Relaxed structures: VO2

The crystal structure of VO2 at 3 GPa was changed from anatase to C2/m, fluorite or rutile. The composition was held, and the atoms and the lattice relaxed at 3 GPa within each structure's symmetry.

VO2 (C2/m), at 3 GPa, spin-polarized, relaxed in PBE (VASP):
{"group": "C2/m", "cell": {"a": 11.949, "b": 3.71, "c": 6.387, "beta": 106.99}, "sites": [["O", "4i", 0.0588, 0, 0.8665], ["O", "4i", 0.1338, 0.5, 0.2032], ["O", "4i", 0.1377, 0, 0.5062], ["O", "4i", 0.2332, 0.5, 0.8439], ["V", "4i", 0.1001, 0, 0.2042], ["V", "4i", 0.1977, 0, 0.7826]]}

VO2 (Fm-3m), at 3 GPa, spin-polarized, relaxed in PBE (VASP):
{"group": "Fm-3m", "cell": {"a": 4.735}, "sites": [["O", "8c", 0.25, 0.25, 0.25], ["V", "4a", 0, 0, 0]]}

VO2 (P42/mnm), at 3 GPa, spin-polarized, relaxed in PBE (VASP):
{"group": "P4_2/mnm", "cell": {"a": 4.567, "c": 2.833}, "sites": [["O", "4f", 0.2007, 0.7993, 0.5], ["V", "2a", 0, 0, 0]]}
